Relaxed structures: GaAl4As2Sb3

In GaAl4As2Sb3, one Sb atom in 18 (next to 4 Al) was replaced by P or Sn. All runs used one cell of 60 atoms, in which the atoms and the lattice relaxed.

GaAl4As2Sb3 (Cm), relaxed in r2SCAN (our DFT code):
{"group": "Cm", "cell": {"a": 21.977, "b": 4.223, "c": 5.948, "beta": 105.66}, "sites": [["Al", "2a", 0.1067, 0.5, 0.5863], ["Al", "2a", 0.193, 0, 0.1726], ["Al", "2a", 0.293, 0.5, 0.808], ["Al", "2a", 0.4003, 0, 0.4145], ["As", "2a", 0.1035, 0, 0.3522], ["As", "2a", 0.1962, 0.5, 0.9449], ["Ga", "2a", 0.0069, 0, 0.0209], ["Sb", "2a", 0.0063, 0.5, 0.7573], ["Sb", "2a", 0.2937, 0, 0.5425], ["Sb", "2a", 0.4005, 0.5, 0.1508]]}

GaAl4As2Sb3 (Cm), relaxed in r2SCAN+D3(BJ)-ATM (our DFT code):
{"group": "Cm", "cell": {"a": 21.892, "b": 4.206, "c": 5.924, "beta": 105.66}, "sites": [["Al", "2a", 0.1067, 0.5, 0.586], ["Al", "2a", 0.1929, 0, 0.1723], ["Al", "2a", 0.293, 0.5, 0.8081], ["Al", "2a", 0.4003, 0, 0.4148], ["As", "2a", 0.1035, 0, 0.3524], ["As", "2a", 0.1962, 0.5, 0.9451], ["Ga", "2a", 0.0069, 0, 0.021], ["Sb", "2a", 0.0063, 0.5, 0.7573], ["Sb", "2a", 0.2936, 0, 0.5423], ["Sb", "2a", 0.4005, 0.5, 0.1507]]}

P substituting for Sb (next to 4 Al) in GaAl4As2Sb3 (Cm), 1 in 18, relaxed in r2SCAN (our DFT code):
60
Lattice="3.229 0 -11.4024 0 -12.619 0 -10.9445 6.3095 -0.0132" pbc="T T T"
Ga 3.068 -8.398 -11.367
Ga 3.068 -4.221 -11.367
Ga 3.018 0 -11.384
As 0.73 -8.411 -10.575
As 0.73 -4.208 -10.575
As 0.678 0 -10.568
Al -3.505 -1.943 -10.274
Al -3.505 1.943 -10.274
Al -3.563 -6.309 -10.147
Sb -6.059 -2.072 -9.458
Sb -6.059 2.072 -9.458
Sb -6.135 -6.31 -9.438
Al 0.298 -10.511 -9.264
Al 0.288 -6.309 -9.278
Al 0.298 -2.108 -9.264
As -1.97 -6.309 -8.264
As -1.98 -2.075 -8.312
As -1.98 2.075 -8.312
Al -6.498 -4.184 -7.941
Al -6.529 0 -7.914
Al -6.498 4.184 -7.941
Sb 1.915 -10.489 -7.144
Sb 1.881 -6.309 -7.141
Sb 1.915 -2.13 -7.144
Al -2.278 -8.432 -6.954
Al -2.278 -4.187 -6.954
Al -2.262 0 -6.936
Sb -4.741 -8.419 -5.968
Sb -4.741 -4.2 -5.968
Sb -4.741 0 -5.964
Ga 1.476 0 -5.673
Ga 1.452 -8.4 -5.616
Ga 1.452 -4.219 -5.616
As -0.909 -8.433 -4.884
As -0.909 -4.186 -4.884
As -0.878 0 -4.887
Al -5.135 -6.309 -4.445
Al -5.166 -2.102 -4.436
Al -5.166 2.102 -4.436
Sb -7.701 -6.309 -3.721
Sb -7.707 -2.07 -3.658
Sb -7.707 2.07 -3.658
Al -1.353 -10.538 -3.564
Al -1.292 -6.309 -3.589
Al -1.353 -2.081 -3.564
As -3.544 -6.309 -2.552
As -3.616 -2.073 -2.518
As -3.616 2.073 -2.518
Al -8.139 -4.212 -2.21
Al -8.139 4.212 -2.21
Al -7.982 0 -2.034
Sb 0.265 -10.512 -1.458
Sb 0.348 -6.309 -1.463
Sb 0.265 -2.107 -1.458
Al -3.883 -8.413 -1.222
Al -3.883 -4.206 -1.222
Al -4.062 0 -1.136
Sb -6.359 -8.444 -0.258
Sb -6.359 -4.175 -0.258
P -6.342 0 -0.249

P substituting for Sb (next to 4 Al) in GaAl4As2Sb3 (Cm), 1 in 18, relaxed in PBEsol (our DFT code):
60
Lattice="3.2197 0 -11.3705 0 -12.5948 0 -10.9149 6.2974 -0.0137" pbc="T T T"
Ga 3.006 0 -11.357
Ga 3.059 -8.38 -11.336
Ga 3.059 -4.215 -11.336
As 0.73 -8.395 -10.544
As 0.73 -4.2 -10.544
As 0.678 0 -10.534
Al -3.498 -1.937 -10.248
Al -3.498 1.937 -10.248
Al -3.56 -6.297 -10.118
Sb -6.126 -6.297 -9.417
Sb -6.044 -2.066 -9.437
Sb -6.044 2.066 -9.437
Al 0.284 -6.297 -9.255
Al 0.298 -10.49 -9.238
Al 0.298 -2.105 -9.238
As -1.978 -2.071 -8.289
As -1.978 2.071 -8.289
As -1.968 -6.297 -8.239
Al -6.479 -4.174 -7.92
Al -6.514 0 -7.888
Al -6.479 4.174 -7.92
Sb 1.909 -10.465 -7.122
Sb 1.868 -6.297 -7.119
Sb 1.909 -2.13 -7.122
Al -2.269 -8.417 -6.939
Al -2.269 -4.177 -6.939
Al -2.251 0 -6.918
Sb -4.724 -8.403 -5.951
Sb -4.724 -4.192 -5.951
Sb -4.723 0 -5.947
Ga 1.476 0 -5.661
Ga 1.447 -8.383 -5.597
Ga 1.447 -4.212 -5.597
As -0.908 -8.42 -4.87
As -0.908 -4.175 -4.87
As -0.869 0 -4.873
Al -5.121 -6.297 -4.431
Al -5.155 -2.098 -4.423
Al -5.155 2.098 -4.423
Sb -7.68 -6.297 -3.714
Al -1.352 -10.519 -3.557
Al -1.288 -6.297 -3.585
Sb -7.69 -2.064 -3.648
Al -1.352 -2.076 -3.557
Sb -7.69 2.064 -3.648
As -3.532 -6.297 -2.541
As -3.608 -2.066 -2.507
As -3.608 2.066 -2.507
Al -8.117 -4.205 -2.201
Al -8.117 4.205 -2.201
Al -7.959 0 -2.023
Sb 0.262 -10.49 -1.454
Sb 0.346 -6.297 -1.463
Sb 0.262 -2.105 -1.454
Al -3.869 -8.398 -1.221
Al -3.869 -4.197 -1.221
Al -4.052 0 -1.13
Sb -6.338 -8.428 -0.255
Sb -6.338 -4.167 -0.255
P -6.321 0 -0.249

P substituting for Sb (next to 4 Al) in GaAl4As2Sb3 (Cm), 1 in 18, relaxed in r2SCAN+D3(BJ)-ATM (our DFT code):
60
Lattice="3.2161 0 -11.357 0 -12.5698 0 -10.9023 6.2849 -0.0136" pbc="T T T"
Ga 3.055 -8.365 -11.321
Ga 3.055 -4.205 -11.321
Ga 3.004 0 -11.338
As 0.727 -8.378 -10.532
As 0.727 -4.192 -10.532
As 0.674 0 -10.524
Al -3.492 -1.935 -10.234
Al -3.492 1.935 -10.234
Al -3.551 -6.285 -10.106
Sb -6.113 -6.285 -9.402
Sb -6.035 -2.064 -9.423
Sb -6.035 2.064 -9.423
Al 0.297 -10.47 -9.228
Al 0.286 -6.285 -9.242
Al 0.297 -2.1 -9.228
As -1.973 -2.067 -8.279
As -1.973 2.067 -8.279
As -1.963 -6.285 -8.23
Al -6.473 -4.167 -7.909
Al -6.505 0 -7.881
Al -6.473 4.167 -7.909
Sb 1.906 -10.447 -7.116
Sb 1.871 -6.285 -7.112
Sb 1.906 -2.123 -7.116
Al -2.268 -8.4 -6.929
Al -2.268 -4.17 -6.929
Al -2.252 0 -6.91
Sb -4.721 -8.386 -5.945
Sb -4.721 -4.184 -5.945
Sb -4.721 0 -5.94
Ga 1.47 0 -5.651
Ga 1.445 -8.367 -5.591
Ga 1.445 -4.203 -5.591
As -0.907 -8.401 -4.864
As -0.907 -4.169 -4.864
As -0.875 0 -4.868
Al -5.115 -6.285 -4.426
Al -5.146 -2.094 -4.418
Al -5.146 2.094 -4.418
Sb -7.67 -6.285 -3.708
Al -1.349 -10.497 -3.552
Al -1.287 -6.285 -3.577
Sb -7.678 -2.062 -3.644
Al -1.349 -2.073 -3.552
Sb -7.678 2.062 -3.644
As -3.529 -6.285 -2.54
As -3.602 -2.064 -2.507
As -3.602 2.064 -2.507
Al -8.108 -4.196 -2.2
Al -8.108 4.196 -2.2
Al -7.951 0 -2.024
Sb 0.263 -10.471 -1.453
Sb 0.346 -6.285 -1.459
Sb 0.263 -2.099 -1.453
Al -3.866 -8.38 -1.218
Al -3.866 -4.189 -1.218
Al -4.046 0 -1.132
Sb -6.333 -8.411 -0.257
Sb -6.333 -4.158 -0.257
P -6.315 0 -0.249

P substituting for Sb (next to 4 Al) in GaAl4As2Sb3 (Cm), 1 in 18, relaxed in HSE06 (VASP):
60
Lattice="3.228 0 -11.3949 0 -12.6071 0 -10.9317 6.3036 -0.0105" pbc="T T T"
Ga 3.069 -8.389 -11.36
Ga 3.069 -4.218 -11.36
Ga 3.018 0 -11.377
As 0.729 -8.403 -10.568
As 0.729 -4.204 -10.568
As 0.678 0 -10.56
Al -3.498 -1.94 -10.266
Al -3.498 1.94 -10.266
Al -3.556 -6.304 -10.138
Sb -6.122 -6.304 -9.428
Sb -6.047 -2.069 -9.449
Sb -6.047 2.069 -9.449
Al 0.298 -10.501 -9.257
Al 0.287 -6.304 -9.272
Al 0.298 -2.106 -9.257
As -1.967 -6.304 -8.255
As -1.977 -2.073 -8.304
As -1.977 2.073 -8.304
Al -6.486 -4.179 -7.935
Al -6.518 0 -7.906
Al -6.486 4.179 -7.935
Sb 1.916 -10.478 -7.143
Sb 1.88 -6.304 -7.139
Sb 1.916 -2.129 -7.143
Al -2.276 -8.424 -6.949
Al -2.276 -4.183 -6.949
Al -2.259 0 -6.93
Sb -4.735 -8.411 -5.961
Sb -4.735 -4.196 -5.961
Sb -4.734 0 -5.956
Ga 1.477 0 -5.671
Ga 1.453 -8.391 -5.612
Ga 1.453 -4.216 -5.612
As -0.909 -8.426 -4.88
As -0.909 -4.181 -4.88
As -0.878 0 -4.884
Al -5.127 -6.304 -4.439
Al -5.158 -2.101 -4.431
Al -5.158 2.101 -4.431
Sb -7.688 -6.304 -3.715
Sb -7.694 -2.068 -3.651
Sb -7.694 2.068 -3.651
Al -1.353 -10.528 -3.562
Al -1.291 -6.304 -3.587
Al -1.353 -2.079 -3.562
As -3.54 -6.304 -2.547
As -3.612 -2.071 -2.514
As -3.612 2.071 -2.514
Al -8.127 -4.209 -2.206
Al -8.127 4.209 -2.206
Al -7.97 0 -2.03
Sb 0.267 -10.502 -1.46
Sb 0.349 -6.304 -1.466
Sb 0.267 -2.106 -1.46
Al -3.88 -8.405 -1.221
Al -3.88 -4.202 -1.221
Al -4.061 0 -1.133
Sb -6.352 -8.437 -0.255
Sb -6.352 -4.17 -0.255
P -6.335 0 -0.247

Sn substituting for Sb (next to 4 Al) in GaAl4As2Sb3 (Cm), 1 in 18, relaxed in r2SCAN (our DFT code):
60
Lattice="3.2602 0 -11.5131 0 -12.5677 0 -11.019 6.2838 -0.0045" pbc="T T T"
Ga 3.089 -8.374 -11.466
Ga 3.089 -4.194 -11.466
Ga 3.1 0 -11.463
As 0.737 -8.383 -10.686
As 0.737 -4.185 -10.686
As 0.754 0 -10.701
Al -3.553 -6.284 -10.225
Al -3.563 -2.035 -10.191
Al -3.563 2.035 -10.191
Sb -6.122 -6.284 -9.515
Sb -6.14 -2.1 -9.508
Sb -6.14 2.1 -9.508
Al 0.296 -10.486 -9.375
Al 0.301 -6.284 -9.374
Al 0.296 -2.082 -9.375
As -1.959 -6.284 -8.338
As -1.955 -2.099 -8.317
As -1.955 2.099 -8.317
Al -6.57 -4.195 -7.963
Al -6.57 0 -7.968
Al -6.57 4.195 -7.963
Sb 1.902 -10.482 -7.238
Sb 1.905 -6.284 -7.24
Sb 1.902 -2.086 -7.238
Al -2.27 -8.376 -6.974
Al -2.27 -4.192 -6.974
Al -2.267 0 -6.971
Sb -4.767 -8.379 -6.021
Sb -4.767 -4.188 -6.021
Sb -4.766 0 -6.022
Ga 1.467 -8.382 -5.723
Ga 1.467 -4.186 -5.723
Ga 1.46 0 -5.704
As -0.877 -8.37 -4.927
As -0.877 -4.198 -4.927
As -0.884 0 -4.916
Al -5.197 -6.284 -4.474
Al -5.188 -2.093 -4.468
Al -5.188 2.093 -4.468
Sb -7.774 -2.084 -3.769
Sb -7.774 2.084 -3.769
Sb -7.77 -6.284 -3.743
Al -1.32 -10.462 -3.615
Al -1.341 -6.284 -3.606
Al -1.32 -2.105 -3.615
As -3.606 -6.284 -2.583
As -3.572 -2.099 -2.597
As -3.572 2.099 -2.597
Al -8.199 -4.172 -2.215
Al -8.206 0 -2.192
Al -8.199 4.172 -2.215
Sb 0.279 -10.47 -1.472
Sb 0.259 -6.284 -1.483
Sb 0.279 -2.097 -1.472
Al -3.9 -8.388 -1.238
Al -3.9 -4.18 -1.238
Al -3.917 0 -1.238
Sb -6.396 -8.413 -0.268
Sb -6.396 -4.155 -0.268
Sn -6.383 0 -0.325

Sn substituting for Sb (next to 4 Al) in GaAl4As2Sb3 (Cm), 1 in 18, relaxed in PBEsol (our DFT code):
60
Lattice="3.2522 0 -11.4849 0 -12.5327 0 -10.9911 6.2664 -0.0042" pbc="T T T"
Ga 3.081 -8.351 -11.436
Ga 3.081 -4.182 -11.436
Ga 3.095 0 -11.433
As 0.737 -8.36 -10.658
As 0.737 -4.172 -10.658
As 0.755 0 -10.677
Al -3.544 -6.266 -10.202
Al -3.555 -2.023 -10.167
Al -3.555 2.023 -10.167
Sb -6.105 -6.266 -9.496
Sb -6.125 -2.096 -9.489
Sb -6.125 2.096 -9.489
Al 0.292 -10.458 -9.356
Al 0.298 -6.266 -9.353
Al 0.292 -2.075 -9.356
As -1.954 -6.266 -8.315
As -1.951 -2.094 -8.294
As -1.951 2.094 -8.294
Al -6.554 -4.184 -7.94
Al -6.552 0 -7.947
Al -6.554 4.184 -7.94
Sb 1.892 -10.455 -7.223
Sb 1.899 -6.266 -7.225
Sb 1.892 -2.078 -7.223
Al -2.261 -8.352 -6.956
Al -2.261 -4.181 -6.956
Al -2.257 0 -6.954
Sb -4.751 -8.357 -6.005
Sb -4.751 -4.176 -6.005
Sb -4.749 0 -6.008
Ga 1.465 -8.359 -5.712
Ga 1.465 -4.174 -5.712
Ga 1.457 0 -5.688
As -0.87 -8.345 -4.913
As -0.87 -4.188 -4.913
As -0.879 0 -4.901
Al -5.189 -6.266 -4.462
Al -5.179 -2.086 -4.455
Al -5.179 2.086 -4.455
Sb -7.758 -2.076 -3.762
Sb -7.758 2.076 -3.762
Sb -7.753 -6.266 -3.734
Al -1.317 -10.432 -3.609
Al -1.341 -6.266 -3.598
Al -1.317 -2.101 -3.609
As -3.6 -6.266 -2.574
As -3.562 -2.092 -2.589
As -3.562 2.092 -2.589
Al -8.178 -4.158 -2.204
Al -8.189 0 -2.18
Al -8.178 4.158 -2.204
Sb 0.274 -10.441 -1.469
Sb 0.253 -6.266 -1.478
Sb 0.274 -2.091 -1.469
Al -3.888 -8.365 -1.235
Al -3.888 -4.168 -1.235
Al -3.901 0 -1.238
Sb -6.376 -8.393 -0.264
Sb -6.376 -4.14 -0.264
Sn -6.36 0 -0.327

Sn substituting for Sb (next to 4 Al) in GaAl4As2Sb3 (Cm), 1 in 18, relaxed in r2SCAN+D3(BJ)-ATM (our DFT code):
60
Lattice="3.2477 0 -11.4683 0 -12.5155 0 -10.9772 6.2577 -0.0046" pbc="T T T"
Ga 3.077 -8.339 -11.42
Ga 3.077 -4.176 -11.42
Ga 3.088 0 -11.417
As 0.751 0 -10.659
As 0.733 -8.348 -10.643
As 0.733 -4.167 -10.643
Al -3.54 -6.258 -10.186
Al -3.55 -2.024 -10.151
Al -3.55 2.024 -10.151
Sb -6.098 -6.258 -9.48
Sb -6.117 -2.091 -9.473
Sb -6.117 2.091 -9.473
Al 0.294 -10.442 -9.34
Al 0.299 -6.258 -9.339
Al 0.294 -2.073 -9.34
As -1.951 -6.258 -8.305
As -1.947 -2.09 -8.283
As -1.947 2.09 -8.283
Al -6.545 -4.177 -7.931
Al -6.546 0 -7.935
Al -6.545 4.177 -7.931
Sb 1.893 -10.439 -7.211
Sb 1.896 -6.258 -7.213
Sb 1.893 -2.077 -7.211
Al -2.26 -8.341 -6.947
Al -2.26 -4.174 -6.947
Al -2.257 0 -6.944
Sb -4.747 -8.345 -5.998
Sb -4.747 -4.171 -5.998
Sb -4.745 0 -5.999
Ga 1.46 -8.347 -5.701
Ga 1.46 -4.168 -5.701
Ga 1.454 0 -5.68
As -0.874 -8.334 -4.907
As -0.874 -4.181 -4.907
As -0.881 0 -4.896
Al -5.178 -6.258 -4.456
Al -5.169 -2.084 -4.45
Al -5.169 2.084 -4.45
Sb -7.745 -2.075 -3.756
Sb -7.745 2.075 -3.756
Sb -7.74 -6.258 -3.729
Al -1.315 -10.419 -3.602
Al -1.337 -6.258 -3.593
Al -1.315 -2.097 -3.602
As -3.593 -6.258 -2.572
As -3.558 -2.09 -2.586
As -3.558 2.09 -2.586
Al -8.168 -4.154 -2.204
Al -8.177 0 -2.182
Al -8.168 4.154 -2.204
Sb 0.276 -10.427 -1.467
Sb 0.256 -6.258 -1.478
Sb 0.276 -2.089 -1.467
Al -3.884 -8.353 -1.234
Al -3.884 -4.162 -1.234
Al -3.9 0 -1.235
Sb -6.37 -8.379 -0.267
Sb -6.37 -4.136 -0.267
Sn -6.356 0 -0.326

Sn substituting for Sb (next to 4 Al) in GaAl4As2Sb3 (Cm), 1 in 18, relaxed in HSE06 (VASP):
60
Lattice="3.2601 0 -11.5086 0 -12.5564 0 -11.0069 6.2782 -0.0011" pbc="T T T"
Ga 3.091 -8.366 -11.464
Ga 3.091 -4.191 -11.464
Ga 3.104 0 -11.461
As 0.737 -8.376 -10.681
As 0.737 -4.181 -10.681
As 0.756 0 -10.696
Al -3.546 -6.278 -10.219
Al -3.558 -2.03 -10.176
Al -3.558 2.03 -10.176
Sb -6.11 -6.278 -9.508
Sb -6.129 -2.097 -9.499
Sb -6.129 2.097 -9.499
Al 0.298 -10.477 -9.372
Al 0.301 -6.278 -9.371
Al 0.298 -2.08 -9.372
As -1.955 -6.278 -8.332
As -1.949 -2.097 -8.309
As -1.949 2.097 -8.309
Al -6.558 -4.192 -7.958
Al -6.559 0 -7.961
Al -6.558 4.192 -7.958
Sb 1.903 -10.473 -7.239
Sb 1.905 -6.278 -7.242
Sb 1.903 -2.083 -7.239
Al -2.269 -8.368 -6.969
Al -2.269 -4.189 -6.969
Al -2.264 0 -6.964
Sb -4.761 -8.372 -6.014
Sb -4.761 -4.185 -6.014
Sb -4.759 0 -6.015
Ga 1.468 -8.374 -5.725
Ga 1.468 -4.182 -5.725
Ga 1.464 0 -5.701
As -0.877 -8.362 -4.924
As -0.877 -4.195 -4.924
As -0.882 0 -4.912
Al -5.19 -6.278 -4.47
Al -5.181 -2.091 -4.464
Al -5.181 2.091 -4.464
Sb -7.762 -2.082 -3.765
Sb -7.762 2.082 -3.765
Sb -7.756 -6.278 -3.734
Al -1.319 -10.452 -3.614
Al -1.342 -6.278 -3.605
Al -1.319 -2.104 -3.614
As -3.603 -6.278 -2.578
As -3.567 -2.096 -2.593
As -3.567 2.096 -2.593
Al -8.187 -4.166 -2.213
Al -8.198 0 -2.193
Al -8.187 4.166 -2.213
Sb 0.28 -10.46 -1.475
Sb 0.259 -6.278 -1.486
Sb 0.28 -2.096 -1.475
Al -3.897 -8.381 -1.236
Al -3.897 -4.175 -1.236
Al -3.911 0 -1.237
Sb -6.39 -8.411 -0.265
Sb -6.39 -4.146 -0.265
Sn -6.376 0 -0.33
